Relaxed structures: MnRe2O8

Biaxial strain was applied to MnRe2O8 in the (0001) plane. Positive strain is tensile. The atoms and the rest of the lattice relaxed, so that the only stress is the imposed one.

MnRe2O8 (P-3m1), spin-polarized, not the ground state, relaxed in r2SCAN+rVV10 (doubtful):
{"group": "P-3m1", "cell": {"a": 5.822, "c": 5.914}, "sites": [["Mn", "1a", 0, 0, 0], ["O", "2d", "1/3", "2/3", 0.5868], ["O", "6i", 0.1708, 0.3417, 0.2019], ["Re", "2d", "1/3", "2/3", 0.2975]]}

MnRe2O8 (P-3m1), spin-polarized, not the ground state, relaxed in rVV10:
{"group": "P-3m1", "cell": {"a": 5.863, "c": 6.005}, "sites": [["Mn", "1a", 0, 0, 0], ["O", "2d", "1/3", "2/3", 0.5854], ["O", "6i", 0.1695, 0.3391, 0.2006], ["Re", "2d", "1/3", "2/3", 0.2963]]}

MnRe2O8 (P-3m1), +0.5% biaxial strain in the (0001) plane, spin-polarized, not the ground state, relaxed in r2SCAN+rVV10:
{"group": "P-3m1", "cell": {"a": 5.853, "c": 5.819}, "sites": [["Mn", "1a", 0, 0, 0], ["O", "2d", "1/3", "2/3", 0.593], ["O", "6i", 0.1714, 0.3429, 0.2028], ["Re", "2d", "1/3", "2/3", 0.299]]}

MnRe2O8 (P-3m1), +0.5% biaxial strain in the (0001) plane, spin-polarized, not the ground state, relaxed in rVV10:
{"group": "P-3m1", "cell": {"a": 5.892, "c": 5.928}, "sites": [["Mn", "1a", 0, 0, 0], ["O", "2d", "1/3", "2/3", 0.5899], ["O", "6i", 0.1702, 0.3403, 0.201], ["Re", "2d", "1/3", "2/3", 0.2972]]}

MnRe2O8 (P-3m1), +1% biaxial strain in the (0001) plane, spin-polarized, not the ground state, relaxed in r2SCAN+rVV10:
{"group": "P-3m1", "cell": {"a": 5.882, "c": 5.726}, "sites": [["Mn", "1a", 0, 0, 0], ["O", "2d", "1/3", "2/3", 0.5993], ["O", "6i", 0.172, 0.344, 0.2037], ["Re", "2d", "1/3", "2/3", 0.3006]]}

MnRe2O8 (P-3m1), +1% biaxial strain in the (0001) plane, spin-polarized, not the ground state, relaxed in rVV10:
{"group": "P-3m1", "cell": {"a": 5.921, "c": 5.845}, "sites": [["Mn", "1a", 0, 0, 0], ["O", "2d", "1/3", "2/3", 0.5951], ["O", "6i", 0.1707, 0.3415, 0.2016], ["Re", "2d", "1/3", "2/3", 0.2983]]}

MnRe2O8 (P-3m1), +1.5% biaxial strain in the (0001) plane, spin-polarized, not the ground state, relaxed in r2SCAN+rVV10 (doubtful):
{"group": "P-3m1", "cell": {"a": 5.911, "c": 5.622}, "sites": [["Mn", "1a", 0, 0, 0], ["O", "2d", "1/3", "2/3", 0.607], ["O", "6i", 0.1726, 0.3452, 0.2051], ["Re", "2d", "1/3", "2/3", 0.3028]]}

MnRe2O8 (P-3m1), +1.5% biaxial strain in the (0001) plane, spin-polarized, not the ground state, relaxed in rVV10:
{"group": "P-3m1", "cell": {"a": 5.951, "c": 5.755}, "sites": [["Mn", "1a", 0, 0, 0], ["O", "2d", "1/3", "2/3", 0.6012], ["O", "6i", 0.1713, 0.3426, 0.2026], ["Re", "2d", "1/3", "2/3", 0.2998]]}

MnRe2O8 (P-3m1), +1.5% biaxial strain in the (0001) plane, other dimensions held, spin-polarized, not the ground state, relaxed in r2SCAN+rVV10:
{"group": "P-3m1", "cell": {"a": 5.911, "c": 5.905}, "sites": [["Mn", "1a", 0, 0, 0], ["O", "2d", "1/3", "2/3", 0.5815], ["O", "6i", 0.1729, 0.3457, 0.1971], ["Re", "2d", "1/3", "2/3", 0.2919]]}

MnRe2O8 (P-3m1), +1.5% biaxial strain in the (0001) plane, other dimensions held, spin-polarized, not the ground state, relaxed in rVV10:
{"group": "P-3m1", "cell": {"a": 5.951, "c": 6.005}, "sites": [["Mn", "1a", 0, 0, 0], ["O", "2d", "1/3", "2/3", 0.5796], ["O", "6i", 0.1715, 0.3431, 0.1959], ["Re", "2d", "1/3", "2/3", 0.2907]]}
